Relaxed structures: Zr4GaN3

One point defect at a time was put into Zr4GaN3: Ga vacancy; Zr vacancy (3-fold site). The perfect cell has 48 atoms. Its lattice was held, and the atoms relaxed.

Zr4GaN3 (P63/mmc), relaxed in r2SCAN:
{"group": "P6_3/mmc", "cell": {"a": 3.248, "c": 24.641}, "sites": [["Ga", "2c", "1/3", "2/3", 0.25], ["N", "2a", 0, 0, 0], ["N", "4f", "1/3", "2/3", 0.6069], ["Zr", "4e", 0, 0, 0.159], ["Zr", "4f", "1/3", "2/3", 0.0553]]}

Zr4GaN3 (P63/mmc), relaxed in PBEsol:
{"group": "P6_3/mmc", "cell": {"a": 3.223, "c": 24.478}, "sites": [["Ga", "2c", "1/3", "2/3", 0.25], ["N", "2a", 0, 0, 0], ["N", "4f", "1/3", "2/3", 0.6074], ["Zr", "4e", 0, 0, 0.1586], ["Zr", "4f", "1/3", "2/3", 0.0551]]}

A neutral Ga vacancy in Zr4GaN3 (P63/mmc), 48-atom cell, relaxed in r2SCAN:
{"group": "P-62m", "cell": {"a": 5.626, "c": 24.641}, "sites": [["Ga", "2d", "1/3", "2/3", 0.5], ["Ga", "3f", 0, 0.3338, 0], ["N", "2e", 0, 0, 0.1449], ["N", "4h", "1/3", "2/3", 0.1448], ["N", "6i", 0, 0.3379, 0.3602], ["N", "6i", 0, 0.6672, 0.2519], ["Zr", "2e", 0, 0, 0.3082], ["Zr", "4h", "1/3", "2/3", 0.308], ["Zr", "6i", 0, 0.3335, 0.1968], ["Zr", "6i", 0, 0.6648, 0.4116], ["Zr", "6i", 0, 0.6667, 0.0922]]}

A neutral Ga vacancy in Zr4GaN3 (P63/mmc), 48-atom cell, relaxed in PBEsol:
{"group": "P-62m", "cell": {"a": 5.582, "c": 24.478}, "sites": [["Ga", "2d", "1/3", "2/3", 0.5], ["Ga", "3f", 0, 0.3337, 0], ["N", "2e", 0, 0, 0.1443], ["N", "4h", "1/3", "2/3", 0.1442], ["N", "6i", 0, 0.3371, 0.3606], ["N", "6i", 0, 0.6672, 0.2519], ["Zr", "2e", 0, 0, 0.3079], ["Zr", "4h", "1/3", "2/3", 0.3077], ["Zr", "6i", 0, 0.3335, 0.1969], ["Zr", "6i", 0, 0.6644, 0.4111], ["Zr", "6i", 0, 0.6667, 0.0926]]}

A neutral Zr vacancy (3-fold site) in Zr4GaN3 (P63/mmc), 48-atom cell, relaxed in r2SCAN:
{"group": "P31m", "cell": {"a": 5.626, "c": 24.641}, "sites": [["Ga", "3c", 0, 0.3395, 0.7513], ["Ga", "3c", 0, 0.6657, 0.2498], ["N", "1a", 0, 0, 0.0019], ["N", "1a", 0, 0, 0.4999], ["N", "2b", "1/3", "2/3", 0.4999], ["N", "2b", "1/3", "2/3", 0.9999], ["N", "3c", 0, 0.333, 0.1062], ["N", "3c", 0, 0.333, 0.3929], ["N", "3c", 0, 0.6499, 0.8936], ["N", "3c", 0, 0.6658, 0.6071], ["Zr", "1a", 0, 0, 0.1599], ["Zr", "1a", 0, 0, 0.3407], ["Zr", "1a", 0, 0, 0.6591], ["Zr", "2b", "1/3", "2/3", 0.1589], ["Zr", "2b", "1/3", "2/3", 0.3411], ["Zr", "2b", "1/3", "2/3", 0.6582], ["Zr", "2b", "1/3", "2/3", 0.8433], ["Zr", "3c", 0, 0.3183, 0.9436], ["Zr", "3c", 0, 0.3328, 0.5552], ["Zr", "3c", 0, 0.6668, 0.4446], ["Zr", "3c", 0, 0.6691, 0.054]]}

A neutral Zr vacancy (3-fold site) in Zr4GaN3 (P63/mmc), 48-atom cell, relaxed in PBEsol:
{"group": "P31m", "cell": {"a": 5.582, "c": 24.478}, "sites": [["Ga", "3c", 0, 0.3278, 0.7517], ["Ga", "3c", 0, 0.6662, 0.2497], ["N", "1a", 0, 0, 0.0015], ["N", "1a", 0, 0, 0.5], ["N", "2b", "1/3", "2/3", 0.5], ["N", "2b", "1/3", "2/3", 0.9995], ["N", "3c", 0, 0.333, 0.1066], ["N", "3c", 0, 0.3331, 0.3924], ["N", "3c", 0, 0.6522, 0.893], ["N", "3c", 0, 0.6653, 0.6076], ["Zr", "1a", 0, 0, 0.1592], ["Zr", "1a", 0, 0, 0.3412], ["Zr", "1a", 0, 0, 0.6583], ["Zr", "2b", "1/3", "2/3", 0.1583], ["Zr", "2b", "1/3", "2/3", 0.3415], ["Zr", "2b", "1/3", "2/3", 0.6584], ["Zr", "2b", "1/3", "2/3", 0.8436], ["Zr", "3c", 0, 0.3197, 0.9437], ["Zr", "3c", 0, 0.3332, 0.5551], ["Zr", "3c", 0, 0.6667, 0.4449], ["Zr", "3c", 0, 0.6686, 0.0537]]}
